Crystal record: Pb2HgSTe2 (P-3m1)

Pb2HgSTe2 was built from Pb2CdSTe2 (P-3m1; itself made from PbTe by substitution) by replacing Cd by Hg.

Method
The geometry is from r2SCAN (VASP, 450 eV cutoff) under symmetry constraints. Single-point runs followed with LDA (GPAW). Values from PBEsol (VASP) and the machine-learned potential PET-OMat-S follow a separate relaxation.

Computing times, on virtual CPUs of a shared AMD EPYC server
Method | k-points | One run
r2SCAN (VASP) | 10×10×4 | not given
r2SCAN (GPAW) | 10×10×4 | 2.9 min on 8 CPUs
PBEsol (VASP) | 10×10×4 | not given
LDA (GPAW) | 10×10×4 | 4.6 min on 2 CPUs
SCAN (VASP) | 10×10×4 | not given
HSE06 (VASP) | 10×10×4 | not given
PET-OMat-S | n/a | under 1 s on 1 CPU
One run is the wall time to compute the 6-atom cell from scratch, at fixed geometry with those k-points, plus any analysis of its bands, orbitals and charges, which differs between methods. HSE06 (VASP) takes its exact exchange from every second k-point along each axis.

A machine-learned potential finds that this structure, once disturbed, distorts and gains at least 40 meV per atom. The formation energy's elemental references include the S8 molecule. The density of states is a broadened average over interpolated bands, and can be 20% or more from the value at the Fermi level itself.

Structure
The crystal is trigonal (P-3m1). Its primitive cell in extended XYZ format, in Å:
6
Lattice="4.4057 0 0 -2.2029 3.8155 0 0 0 10.6547" pbc="T T T"
S 0 0 5.327
Hg 0 0 0
Te 0 2.544 8.941
Te 2.203 1.272 1.713
Pb 2.203 1.272 6.943
Pb 0 2.544 3.712

Properties
Property | r2SCAN | PBEsol | PET-OMat-S | LDA
Formation energy (eV/atom) | −0.365 | −0.283 | −0.282 | n/a
Volume per atom (Å³) | 29.85 | 28.62 | 30.42 | n/a
Density of states at E_F (states/eV per atom) | 0.09 | 0.16 | n/a | 0.17

It has no band gap in r2SCAN.

Stability
At 0 K, PET-OMat-S finds it unstable against strain.